Relaxed structures: CeAl2

One point defect at a time was put into CeAl2: Al vacancy; Ce-on-Al antisite; Ce vacancy. The perfect cell has 24 atoms. Its lattice was held, and the atoms relaxed.

A neutral Ce-on-Al antisite in CeAl2 (Fd-3m), 24-atom cell, spin-polarized, relaxed in PBEsol (VASP):
{"group": "R-3m", "cell": {"a": 11.122, "c": 13.621}, "sites": [["Al", "9e", 0, 0.5, 0], ["Al", "18g", 0, 0.2498, 0.5], ["Al", "18h", 0.0843, 0.1685, 0.1782], ["Ce", "3a", 0, 0, 0], ["Ce", "6c", 0, 0, 0.3814], ["Ce", "18h", 0.0074, 0.5037, 0.629]]}
